Relaxed structures: CaCdI4

Sheets with different numbers of (100) layers were taken from layered CaCdI4, stacked as in the bulk. Indices refer to the conventional cell of the ordered crystal (P2/m). On the hexagonal axes of the simpler crystal in which Ca and Cd aren't told apart, (100) is of the type {0001}. Each sheet stands free in vacuum, and its atoms and in-plane lattice relaxed.

A sheet of CaCdI4 (P2/m), 1 layer, relaxed in PBE+D3(BJ):
6
Lattice="4.3302 0 0 0 7.5127 0 0 0 16.6063" pbc="T T F"
I 0 5.065 6.502
I 2.165 1.173 6.554
Cd 0 0 8.303
Ca 2.165 3.756 8.303
I 0 2.447 10.104
I 2.165 6.339 10.052

A sheet of CaCdI4 (P2/m), 2 layers, relaxed in PBE+D3(BJ):
12
Lattice="4.3264 0 0 0 7.51 0 0 0 23.5076" pbc="T T F"
I 2.163 1.176 6.546
I 0 5.059 6.491
Ca 2.163 3.756 8.295
Cd 0 7.509 8.292
I 2.163 6.34 10.029
I 0 2.452 10.097
I 0 5.096 13.41
I 2.163 1.209 13.479
Cd 0 0.039 15.216
Ca 2.163 3.793 15.212
I 0 2.489 17.017
I 2.163 6.372 16.962

A sheet of CaCdI4 (P2/m), 3 layers, relaxed in PBE+D3(BJ):
18
Lattice="4.3257 0 0 0 7.5102 0 0 0 30.4089" pbc="T T F"
I 2.163 1.177 6.55
I 0 5.06 6.495
Cd 0 -0.001 8.295
Ca 2.163 3.756 8.299
I 2.163 6.341 10.032
I 0 2.452 10.1
I 0 5.093 13.401
I 2.163 1.212 13.472
Cd 0 0.039 15.204
Ca 2.163 3.794 15.204
I 2.163 6.376 16.937
I 0 2.495 17.007
I 0 5.135 20.308
I 2.163 1.247 20.377
Cd 0 0.078 22.114
Ca 2.163 3.831 22.11
I 0 2.528 23.914
I 2.163 6.411 23.859

A sheet of CaCdI4 (P2/m), 4 layers, relaxed in PBE+D3(BJ):
24
Lattice="4.3253 0 0 0 7.5103 0 0 0 37.3102" pbc="T T F"
I 0 5.06 6.497
I 2.163 1.177 6.552
Cd 0 0 8.298
Ca 2.163 3.756 8.301
I 2.163 6.341 10.035
I 0 2.452 10.103
I 0 5.093 13.404
I 2.163 1.212 13.475
Cd 0 0.039 15.207
Ca 2.163 3.794 15.207
I 2.163 6.376 16.939
I 0 2.495 17.009
I 0 5.131 20.301
I 2.163 1.25 20.371
Cd 0 0.077 22.103
Ca 2.163 3.832 22.103
I 2.163 6.414 23.836
I 0 2.533 23.906
I 0 5.174 27.207
I 2.163 1.285 27.276
Cd 0 0.116 29.012
Ca 2.163 3.87 29.009
I 0 2.566 30.813
I 2.163 6.449 30.758
